Computed properties of OsMnO4 (Cmmm)

OsMnO4 was modelled from RuMnO4 (Cmmm; itself made from RuO2 by substitution) by replacing Ru by Os.

We optimised the atoms and lattice with plane-wave PBEsol in VASP, keeping the symmetry. For comparison we relaxed it with the machine-learned potential PET-OMat-S.

Computing times, on virtual CPUs of a shared server
Method | k-points | One run
PBEsol (VASP) | 8×8×13 | 2.3 min on 4 CPUs
rSCAN (VASP) | 8×8×13 | 6.4 min on 6 CPUs
PET-OMat-S | n/a | under 1 s on 1 CPU
One run is the wall time to compute the 6-atom cell from scratch, at fixed geometry with those k-points, plus any analysis of its bands, orbitals and charges, which differs between methods.

The density of states is a broadened average over interpolated bands, and can be 20% or more from the value at the Fermi level itself. PBEsol often misses the gap of magnetic compounds like this one. The formation energy's elemental references include antiferromagnetic fcc Mn. The spins were started parallel, and another order may lie lower. The k-mesh alone can make changes of about 3% in the density of states, so its trend here is hardly resolved.

The crystal is orthorhombic (Cmmm). Its primitive cell in POSCAR format:
OsMnO4
1.0
3.3065 -3.1908 0
3.3065 3.1908 0
0 0 2.7992
O Mn Os
4 1 1
Direct
0.7858 0.7858 0.5
0.2142 0.2142 0.5
0.3023 0.6977 0
0.6977 0.3023 0
0.5 0.5 0.5
0 0 0

Property | PBEsol | PET-OMat-S
Formation energy (eV/atom) | −1.383 | n/a
Spin moment per atom (μB) | 0.34 | n/a
Volume per atom (Å³) | 9.84 | 11.50
Bulk modulus (GPa) | n/a | 122
Density of states at E_F (states/eV per atom) | 0.52 | n/a

It has no band gap in PBEsol, and the states at the Fermi level are mainly Os d and Mn d.

At 0 K, PET-OMat-S finds no imaginary vibration in a supercell of 48 atoms.